Relaxed structures: MnGaSn

In MnGaSn, the spins of the Mn atoms were started parallel, alternating in sign from one plane of Mn to the next, or absent. Indices refer to the conventional cell of the ordered crystal (I4/mmm). On the tetragonal axes of the simpler crystal in which Ga and Sn aren't told apart, (001) is of the type {001}, (100) is of the type {110} and (110) is of the type {100}. The atoms, the lattice and the sizes of the moments relaxed in each state.

MnGaSn (I4/mmm), spins ferromagnetic, relaxed in PBEsol (GPAW):
{"group": "I4/mmm", "cell": {"a": 4.075, "c": 12.227}, "sites": [["Ga", "4e", 0, 0, 0.1299], ["Mn", "4c", 0, 0.5, 0], ["Sn", "4e", 0, 0, 0.3499]]}

MnGaSn (I4/mmm), spins ferromagnetic, relaxed in r2SCAN (VASP) (doubtful):
{"group": "I4/mmm", "cell": {"a": 4.292, "c": 12.376}, "sites": [["Ga", "4e", 0, 0, 0.1307], ["Mn", "4c", 0, 0.5, 0], ["Sn", "4e", 0, 0, 0.3497]]}

MnGaSn (I4/mmm), spins alternating (001) planes, relaxed in PBEsol (GPAW):
{"group": "I4/mmm", "cell": {"a": 4.07, "c": 12.137}, "sites": [["Ga", "4e", 0, 0, 0.1284], ["Mn", "4c", 0, 0.5, 0], ["Sn", "4e", 0, 0, 0.3511]]}

MnGaSn (I4/mmm), spins alternating (001) planes, relaxed in r2SCAN (VASP):
{"group": "I4/mmm", "cell": {"a": 4.287, "c": 12.317}, "sites": [["Ga", "4e", 0, 0, 0.1296], ["Mn", "4c", 0, 0.5, 0], ["Sn", "4e", 0, 0, 0.3497]]}

MnGaSn (I4/mmm), spins alternating (100) planes, relaxed in PBEsol (GPAW):
{"group": "I4/mmm", "cell": {"a": 4.138, "c": 12.231}, "sites": [["Ga", "4e", 0, 0, 0.1289], ["Mn", "4c", 0, 0.5, 0], ["Sn", "4e", 0, 0, 0.3514]]}

MnGaSn (I4/mmm), spins alternating (100) planes, relaxed in r2SCAN (VASP):
{"group": "I4/mmm", "cell": {"a": 4.258, "c": 12.535}, "sites": [["Ga", "4e", 0, 0, 0.1317], ["Mn", "4c", 0, 0.5, 0], ["Sn", "4e", 0, 0, 0.3496]]}

MnGaSn (started in I4/mmm), spins alternating (110) planes, relaxed in PBEsol (GPAW):
{"group": "Fmmm", "cell": {"a": 5.695, "b": 6.009, "c": 11.967}, "sites": [["Ga", "8i", 0, 0, 0.1267], ["Mn", "8e", 0.25, 0.25, 0], ["Sn", "8i", 0, 0, 0.3527]]}

MnGaSn (started in I4/mmm), spins alternating (110) planes, relaxed in r2SCAN (VASP):
{"group": "Fmmm", "cell": {"a": 5.896, "b": 6.462, "c": 12.09}, "sites": [["Ga", "8i", 0, 0, 0.1282], ["Mn", "8e", 0.25, 0.25, 0], ["Sn", "8i", 0, 0, 0.3516]]}

MnGaSn (I4/mmm), no spin, relaxed in PBEsol (GPAW):
{"group": "I4/mmm", "cell": {"a": 4.135, "c": 11.67}, "sites": [["Ga", "4e", 0, 0, 0.1231], ["Mn", "4c", 0, 0.5, 0], ["Sn", "4e", 0, 0, 0.3559]]}

MnGaSn (I4/mmm), no spin, relaxed in r2SCAN (VASP):
{"group": "I4/mmm", "cell": {"a": 4.17, "c": 11.645}, "sites": [["Ga", "4e", 0, 0, 0.122], ["Mn", "4c", 0, 0.5, 0], ["Sn", "4e", 0, 0, 0.3561]]}
